Relaxed structures: Na2AgTl3S6

Biaxial strain was applied to Na2AgTl3S6 in the (001) plane. Positive strain is tensile. Indices refer to the conventional cell of the ordered crystal (C2/m). On the hexagonal axes of the simpler crystal in which Na and Ag aren't told apart, (001) is of the type {0001}. The atoms and the rest of the lattice relaxed, so that the only stress is the imposed one.

Na2AgTl3S6 (C2/m), unstable to distortion according to a learned potential, relaxed in HSE06 (our DFT code):
{"group": "C2/m", "cell": {"a": 6.815, "b": 11.569, "c": 6.967, "beta": 108.4}, "sites": [["Ag", "2a", 0, 0, 0], ["Na", "4g", 0, 0.3337, 0], ["S", "4i", 0.2196, 0, 0.7395], ["S", "8j", 0.2327, 0.3363, 0.7261], ["Tl", "2d", 0, 0.5, 0.5], ["Tl", "4h", 0, 0.1667, 0.5]]}

Na2AgTl3S6 (C2/m), unstable to distortion according to a learned potential, relaxed in SCAN+rVV10 (VASP):
{"group": "C2/m", "cell": {"a": 6.802, "b": 11.556, "c": 6.863, "beta": 109.21}, "sites": [["Ag", "2a", 0, 0, 0], ["Na", "4g", 0, 0.3348, 0], ["S", "4i", 0.2226, 0, 0.7484], ["S", "8j", 0.2389, 0.3372, 0.7363], ["Tl", "2d", 0, 0.5, 0.5], ["Tl", "4h", 0, 0.1676, 0.5]]}

Na2AgTl3S6 (C2/m), +0.75% biaxial strain in the (001) plane, relaxed in HSE06 (our DFT code):
{"group": "C2/m", "cell": {"a": 6.863, "b": 11.662, "c": 6.937, "beta": 108.54}, "sites": [["Ag", "2a", 0, 0, 0], ["Na", "4g", 0, 0.3338, 0], ["S", "4i", 0.2174, 0, 0.7401], ["S", "8j", 0.2312, 0.3363, 0.7254], ["Tl", "2d", 0, 0.5, 0.5], ["Tl", "4h", 0, 0.1667, 0.5]]}

Na2AgTl3S6 (C2/m), +0.75% biaxial strain in the (001) plane, relaxed in PBEsol (our DFT code):
{"group": "C2/m", "cell": {"a": 6.835, "b": 11.633, "c": 6.815, "beta": 109.02}, "sites": [["Ag", "2a", 0, 0, 0], ["Na", "4g", 0, 0.3344, 0], ["S", "4i", 0.2148, 0, 0.7508], ["S", "8j", 0.2379, 0.3388, 0.7345], ["Tl", "2d", 0, 0.5, 0.5], ["Tl", "4h", 0, 0.1685, 0.5]]}

Na2AgTl3S6 (C2/m), +0.75% biaxial strain in the (001) plane, relaxed in r2SCAN (our DFT code):
{"group": "C2/m", "cell": {"a": 6.875, "b": 11.723, "c": 6.895, "beta": 109.09}, "sites": [["Ag", "2a", 0, 0, 0], ["Na", "4g", 0, 0.3338, 0], ["S", "4i", 0.2218, 0, 0.7451], ["S", "8j", 0.2373, 0.3372, 0.7327], ["Tl", "2d", 0, 0.5, 0.5], ["Tl", "4h", 0, 0.1674, 0.5]]}

Na2AgTl3S6 (C2/m), +0.75% biaxial strain in the (001) plane, relaxed in SCAN+rVV10 (VASP):
{"group": "C2/m", "cell": {"a": 6.852, "b": 11.641, "c": 6.829, "beta": 109.49}, "sites": [["Ag", "2a", 0, 0, 0], ["Na", "4g", 0, 0.3321, 0], ["S", "4i", 0.2224, 0, 0.7493], ["S", "8j", 0.2384, 0.3374, 0.7361], ["Tl", "2d", 0, 0.5, 0.5], ["Tl", "4h", 0, 0.1674, 0.5]]}

Na2AgTl3S6 (C2/m), +1.5% biaxial strain in the (001) plane, relaxed in HSE06 (our DFT code):
{"group": "C2/m", "cell": {"a": 6.914, "b": 11.749, "c": 6.906, "beta": 108.73}, "sites": [["Ag", "2a", 0, 0, 0], ["Na", "4g", 0, 0.3339, 0], ["S", "4i", 0.2155, 0, 0.7408], ["S", "8j", 0.2302, 0.3363, 0.7248], ["Tl", "2d", 0, 0.5, 0.5], ["Tl", "4h", 0, 0.1667, 0.5]]}

Na2AgTl3S6 (C2/m), +1.5% biaxial strain in the (001) plane, relaxed in PBEsol (our DFT code):
{"group": "C2/m", "cell": {"a": 6.886, "b": 11.72, "c": 6.782, "beta": 109.29}, "sites": [["Ag", "2a", 0, 0, 0], ["Na", "4g", 0, 0.3346, 0], ["S", "4i", 0.2131, 0, 0.7518], ["S", "8j", 0.2374, 0.339, 0.7344], ["Tl", "2d", 0, 0.5, 0.5], ["Tl", "4h", 0, 0.1686, 0.5]]}

Na2AgTl3S6 (C2/m), +1.5% biaxial strain in the (001) plane, relaxed in r2SCAN (our DFT code):
{"group": "C2/m", "cell": {"a": 6.926, "b": 11.81, "c": 6.864, "beta": 109.29}, "sites": [["Ag", "2a", 0, 0, 0], ["Na", "4g", 0, 0.3339, 0], ["S", "4i", 0.2198, 0, 0.7462], ["S", "8j", 0.2363, 0.3373, 0.7323], ["Tl", "2d", 0, 0.5, 0.5], ["Tl", "4h", 0, 0.1674, 0.5]]}

Na2AgTl3S6 (C2/m), +1.5% biaxial strain in the (001) plane, relaxed in SCAN+rVV10 (VASP):
{"group": "C2/m", "cell": {"a": 6.903, "b": 11.728, "c": 6.792, "beta": 109.79}, "sites": [["Ag", "2a", 0, 0, 0], ["Na", "4g", 0, 0.3355, 0], ["S", "4i", 0.2208, 0, 0.7494], ["S", "8j", 0.2383, 0.3374, 0.7362], ["Tl", "2d", 0, 0.5, 0.5], ["Tl", "4h", 0, 0.1678, 0.5]]}

Na2AgTl3S6 (C2/m), +2.25% biaxial strain in the (001) plane, relaxed in HSE06 (our DFT code):
{"group": "C2/m", "cell": {"a": 6.965, "b": 11.836, "c": 6.877, "beta": 108.8}, "sites": [["Ag", "2a", 0, 0, 0], ["Na", "4g", 0, 0.334, 0], ["S", "4i", 0.2126, 0, 0.7416], ["S", "8j", 0.2284, 0.3363, 0.7241], ["Tl", "2d", 0, 0.5, 0.5], ["Tl", "4h", 0, 0.1667, 0.5]]}

Na2AgTl3S6 (C2/m), +2.25% biaxial strain in the (001) plane, relaxed in PBEsol (our DFT code):
{"group": "C2/m", "cell": {"a": 6.937, "b": 11.807, "c": 6.749, "beta": 109.55}, "sites": [["Ag", "2a", 0, 0, 0], ["Na", "4g", 0, 0.3348, 0], ["S", "4i", 0.2115, 0, 0.7528], ["S", "8j", 0.237, 0.3391, 0.7343], ["Tl", "2d", 0, 0.5, 0.5], ["Tl", "4h", 0, 0.1687, 0.5]]}

Na2AgTl3S6 (C2/m), +2.25% biaxial strain in the (001) plane, relaxed in r2SCAN (our DFT code):
{"group": "C2/m", "cell": {"a": 6.978, "b": 11.897, "c": 6.833, "beta": 109.51}, "sites": [["Ag", "2a", 0, 0, 0], ["Na", "4g", 0, 0.3341, 0], ["S", "4i", 0.2179, 0, 0.7472], ["S", "8j", 0.2354, 0.3374, 0.732], ["Tl", "2d", 0, 0.5, 0.5], ["Tl", "4h", 0, 0.1675, 0.5]]}

Na2AgTl3S6 (C2/m), +2.25% biaxial strain in the (001) plane, relaxed in SCAN+rVV10 (VASP):
{"group": "C2/m", "cell": {"a": 6.954, "b": 11.814, "c": 6.756, "beta": 110.11}, "sites": [["Ag", "2a", 0, 0, 0], ["Na", "4g", 0, 0.3352, 0], ["S", "4i", 0.2192, 0, 0.7506], ["S", "8j", 0.2374, 0.3374, 0.7363], ["Tl", "2d", 0, 0.5, 0.5], ["Tl", "4h", 0, 0.168, 0.5]]}

Na2AgTl3S6 (C2/m), +2.25% biaxial strain in the (001) plane, other dimensions held, relaxed in HSE06 (our DFT code):
{"group": "C2/m", "cell": {"a": 6.965, "b": 11.836, "c": 6.98, "beta": 108.76}, "sites": [["Ag", "2a", 0, 0, 0], ["Na", "4g", 0, 0.3343, 0], ["S", "4i", 0.2099, 0, 0.7411], ["S", "8j", 0.2268, 0.3363, 0.7218], ["Tl", "2d", 0, 0.5, 0.5], ["Tl", "4h", 0, 0.1666, 0.5]]}

Na2AgTl3S6 (C2/m), +2.25% biaxial strain in the (001) plane, other dimensions held, relaxed in PBEsol (our DFT code):
{"group": "C2/m", "cell": {"a": 6.937, "b": 11.807, "c": 6.863, "beta": 109.14}, "sites": [["Ag", "2a", 0, 0, 0], ["Na", "4g", 0, 0.3351, 0], ["S", "4i", 0.2073, 0, 0.7522], ["S", "8j", 0.2341, 0.3389, 0.7308], ["Tl", "2d", 0, 0.5, 0.5], ["Tl", "4h", 0, 0.1684, 0.5]]}

Na2AgTl3S6 (C2/m), +2.25% biaxial strain in the (001) plane, other dimensions held, relaxed in r2SCAN (our DFT code):
{"group": "C2/m", "cell": {"a": 6.978, "b": 11.897, "c": 6.943, "beta": 109.25}, "sites": [["Ag", "2a", 0, 0, 0], ["Na", "4g", 0, 0.3343, 0], ["S", "4i", 0.2144, 0, 0.7466], ["S", "8j", 0.233, 0.3373, 0.7291], ["Tl", "2d", 0, 0.5, 0.5], ["Tl", "4h", 0, 0.1673, 0.5]]}

Na2AgTl3S6 (C2/m), +2.25% biaxial strain in the (001) plane, other dimensions held, relaxed in SCAN+rVV10 (VASP):
{"group": "C2/m", "cell": {"a": 6.954, "b": 11.814, "c": 6.88, "beta": 109.59}, "sites": [["Ag", "2a", 0, 0, 0], ["Na", "4g", 0, 0.333, 0], ["S", "4i", 0.2116, 0, 0.7508], ["S", "8j", 0.2324, 0.3376, 0.7331], ["Tl", "2d", 0, 0.5, 0.5], ["Tl", "4h", 0, 0.1679, 0.5]]}
